Tetragonal Zn2AsBr from first principles

Zn2AsBr was derived from Zn2PBr (P-4m2) by replacing P by As.

How was it computed?
VASP relaxed the cell in PBEsol, with PBE PAW potentials (Zn, As, Br), a 450 eV cutoff, Gaussian smearing of 0.02 eV. That geometry also served for the hybrid HSE06 (VASP). A copy was also relaxed with the machine-learned potential PET-OMAD-S and r2SCAN (VASP).

Computing times, on virtual CPUs of a shared AMD EPYC server
Method | k-points | One run
PBEsol (VASP) | 8×8×6 | not given
r2SCAN (VASP) | 8×8×6 | not given
TASK (GPAW) | 8×8×6 | 2.4 min on 2 CPUs
DD-RSH-CAM (VASP) | 4×4×3 | not given
HSE06 (VASP) | 4×4×3 | not given
PET-OMAD-S | n/a | under 1 s on 1 CPU
One run is the wall time to compute the 4-atom cell from scratch, at fixed geometry with those k-points, plus any analysis of its bands, orbitals and charges, which differs between methods. One run of DD-RSH-CAM (VASP) leaves out the run for its permittivity.

The formation energy's elemental references include the Br2 molecule.

Where are the atoms?
The crystal is tetragonal, P-4m2 (No. 115), with a = 4.172 Å, c = 5.582 Å. Its sites are As 1a (0, 0, 0); Zn 2g (0, 1/2, 0.200); Br 1c (1/2, 1/2, 1/2). Zn has 2 As at 2.37 and 2 Br at 2.67 Å.

What does the calculation predict?
Property | PBEsol | HSE06 | PET-OMAD-S | r2SCAN
Band gap (eV) | 1.02 | 2.08 | n/a | 1.59
Formation energy (eV/atom) | −0.400 | n/a | −0.407 | −0.559
Volume per atom (Å³) | 24.29 | n/a | 24.31 | 24.75
Bulk modulus (GPa) | 46 | n/a | 43 | n/a
Harmonic-mean electron mass (m_e) | 0.106 | n/a | n/a | 0.144
Shear modulus (GPa) | 20 | n/a | 18 | n/a
Debye temperature from elasticity (K) | 234 | n/a | 219 | n/a
Highest TO phonon at Γ (cm⁻¹) | 291 | n/a | 292 | n/a

In PBEsol the gap is nearly direct; the valence edge is mainly As p and Zn p.

What is known of its stability?
At 0 K, PBEsol finds no imaginary vibration at the zone centre.